Relaxed structures: Ba2CuWO6

One point defect at a time was put into Ba2CuWO6: O vacancy (5-fold site); Ba vacancy. The perfect cell has 30 atoms. Its lattice was held, and the atoms relaxed.

Ba2CuWO6 (I4/mmm), spin-polarized, relaxed in r2SCAN+D3(BJ)-ATM:
{"group": "I4/mmm", "cell": {"a": 5.534, "c": 8.732}, "sites": [["Ba", "4d", 0, 0.5, 0.25], ["Cu", "2a", 0, 0, 0], ["O", "4e", 0, 0, 0.2811], ["O", "8h", 0.2465, 0.2465, 0.5], ["W", "2b", 0, 0, 0.5]]}

A neutral Ba vacancy in Ba2CuWO6 (I4/mmm), 30-atom cell, spin-polarized, relaxed in r2SCAN+D3(BJ)-ATM:
{"group": "I-4m2", "cell": {"a": 5.534, "c": 26.195}, "sites": [["Ba", "2c", 0, 0.5, 0.25], ["Ba", "4f", 0, 0.5, 0.0865], ["Ba", "4f", 0, 0.5, 0.5888], ["Cu", "2b", 0, 0, 0.5], ["Cu", "4e", 0, 0, 0.1794], ["O", "4e", 0, 0, 0.0728], ["O", "4e", 0, 0, 0.2557], ["O", "4e", 0, 0, 0.4018], ["O", "8g", 0.2483, 0.2483, 0], ["O", "16j", 0.2425, 0.2513, 0.3318], ["W", "2a", 0, 0, 0], ["W", "4e", 0, 0, 0.3276]]}
